Relaxed structures: Y3Zr3TaN8

One point defect at a time was put into Y3Zr3TaN8: Y interstitial; Ta interstitial. The perfect cell has 60 atoms. Its lattice was held, and the atoms relaxed.

Y3Zr3TaN8 (R-3m), relaxed in r2SCAN+SOC:
{"group": "R-3m", "cell": {"a": 6.517, "c": 16.541}, "sites": [["N", "6c", 0, 0, 0.2558], ["N", "18h", 0.0198, 0.5099, 0.7379], ["Ta", "3a", 0, 0, 0], ["Y", "9d", 0, 0.5, 0.5], ["Zr", "9e", 0, 0.5, 0]]}

A neutral Y interstitial in Y3Zr3TaN8 (R-3m), 60-atom cell, relaxed in r2SCAN:
{"group": "R-3m", "cell": {"a": 13.035, "c": 16.545}, "sites": [["N", "6c", 0, 0, 0.2564], ["N", "18h", 0.0017, 0.5009, 0.7442], ["N", "18h", 0.0784, 0.1568, 0.9284], ["N", "18h", 0.086, 0.172, 0.4102], ["N", "36i", 0.0099, 0.2538, 0.2628], ["Ta", "3a", 0, 0, 0], ["Ta", "9e", 0, 0.5, 0], ["Y", "3b", 0, 0, 0.5], ["Y", "18g", 0, 0.2577, 0.5], ["Y", "18h", 0.0826, 0.1652, 0.1664], ["Zr", "18f", 0, 0.248, 0], ["Zr", "18h", 0.0852, 0.1703, 0.6686]]}

A neutral Y interstitial in Y3Zr3TaN8 (R-3m), 60-atom cell, relaxed in PBEsol:
{"group": "R-3m", "cell": {"a": 12.941, "c": 16.424}, "sites": [["N", "6c", 0, 0, 0.2565], ["N", "18h", 0.0017, 0.5009, 0.7442], ["N", "18h", 0.0787, 0.1574, 0.928], ["N", "18h", 0.0859, 0.1718, 0.4103], ["N", "36i", 0.0093, 0.2535, 0.2624], ["Ta", "3a", 0, 0, 0], ["Ta", "9e", 0, 0.5, 0], ["Y", "3b", 0, 0, 0.5], ["Y", "18g", 0, 0.2574, 0.5], ["Y", "18h", 0.0826, 0.1652, 0.1665], ["Zr", "18f", 0, 0.2482, 0], ["Zr", "18h", 0.085, 0.17, 0.6683]]}

A neutral Y interstitial in Y3Zr3TaN8 (R-3m), 60-atom cell, relaxed in r2SCAN+SOC:
{"group": "R-3m", "cell": {"a": 13.034, "c": 16.541}, "sites": [["N", "6c", 0, 0, 0.2564], ["N", "18h", 0.0017, 0.5009, 0.7442], ["N", "18h", 0.0784, 0.1567, 0.9284], ["N", "18h", 0.086, 0.172, 0.4102], ["N", "36i", 0.01, 0.2538, 0.2629], ["Ta", "3a", 0, 0, 0], ["Ta", "9e", 0, 0.5, 0], ["Y", "3b", 0, 0, 0.5], ["Y", "18g", 0, 0.2577, 0.5], ["Y", "18h", 0.0826, 0.1652, 0.1664], ["Zr", "18f", 0, 0.248, 0], ["Zr", "18h", 0.0852, 0.1703, 0.6686]]}

A neutral Ta interstitial in Y3Zr3TaN8 (R-3m), 60-atom cell, relaxed in r2SCAN:
{"group": "R3m", "cell": {"a": 13.035, "c": 16.545}, "sites": [["N", "3a", 0, 0, 0.2526], ["N", "3a", 0, 0, 0.7389], ["N", "9b", 0.0028, 0.5014, 0.7409], ["N", "9b", 0.0786, 0.1572, 0.9241], ["N", "9b", 0.086, 0.1719, 0.41], ["N", "9b", 0.157, 0.0785, 0.5785], ["N", "9b", 0.1573, 0.0787, 0.0672], ["N", "9b", 0.1676, 0.3352, 0.5851], ["N", "18c", 0.0105, 0.2542, 0.2587], ["N", "18c", 0.0907, 0.4134, 0.3981], ["Ta", "3a", 0, 0, 0.4841], ["Ta", "3a", 0, 0, 0.9952], ["Ta", "9b", 0.0147, 0.5074, 0.0028], ["Y", "9b", 0.0823, 0.1647, 0.163], ["Y", "9b", 0.1657, 0.0829, 0.8283], ["Y", "18c", 0.0789, 0.4105, 0.1646], ["Zr", "9b", 0.0835, 0.1669, 0.6608], ["Zr", "9b", 0.1668, 0.0834, 0.3305], ["Zr", "18c", 0.0001, 0.2489, 0.9962]]}

A neutral Ta interstitial in Y3Zr3TaN8 (R-3m), 60-atom cell, relaxed in PBEsol:
{"group": "R3m", "cell": {"a": 12.941, "c": 16.424}, "sites": [["N", "3a", 0, 0, 0.2429], ["N", "3a", 0, 0, 0.7571], ["N", "9b", 0.0024, 0.5012, 0.245], ["N", "9b", 0.0789, 0.1577, 0.4277], ["N", "9b", 0.0851, 0.1702, 0.9142], ["N", "9b", 0.1574, 0.0787, 0.0828], ["N", "9b", 0.1579, 0.079, 0.5717], ["N", "9b", 0.1675, 0.3351, 0.0892], ["N", "18c", 0.0096, 0.2538, 0.7623], ["N", "18c", 0.0903, 0.4137, 0.9027], ["Ta", "3a", 0, 0, 0.4996], ["Ta", "3a", 0, 0, 0.9912], ["Ta", "9b", 0.013, 0.5065, 0.5062], ["Y", "9b", 0.0823, 0.1647, 0.6671], ["Y", "9b", 0.1656, 0.0828, 0.3327], ["Y", "18c", 0.0787, 0.4106, 0.6683], ["Zr", "9b", 0.0838, 0.1675, 0.1654], ["Zr", "9b", 0.1677, 0.0838, 0.8341], ["Zr", "18c", 0.0002, 0.2488, 0.5002]]}

A neutral Ta interstitial in Y3Zr3TaN8 (R-3m), 60-atom cell, relaxed in r2SCAN+SOC:
{"group": "R3m", "cell": {"a": 13.034, "c": 16.541}, "sites": [["N", "3a", 0, 0, 0.2526], ["N", "3a", 0, 0, 0.7388], ["N", "9b", 0.0028, 0.5014, 0.7409], ["N", "9b", 0.0786, 0.1571, 0.9241], ["N", "9b", 0.086, 0.1719, 0.41], ["N", "9b", 0.1568, 0.0784, 0.5784], ["N", "9b", 0.1573, 0.0787, 0.0672], ["N", "9b", 0.1676, 0.3352, 0.5851], ["N", "18c", 0.0105, 0.2543, 0.2587], ["N", "18c", 0.0908, 0.4134, 0.398], ["Ta", "3a", 0, 0, 0.4843], ["Ta", "3a", 0, 0, 0.9952], ["Ta", "9b", 0.0147, 0.5074, 0.0029], ["Y", "9b", 0.0823, 0.1647, 0.1631], ["Y", "9b", 0.1657, 0.0829, 0.8283], ["Y", "18c", 0.0789, 0.4104, 0.1646], ["Zr", "9b", 0.0835, 0.1669, 0.6608], ["Zr", "9b", 0.1669, 0.0834, 0.3305], ["Zr", "18c", 0.0001, 0.2489, 0.9962]]}
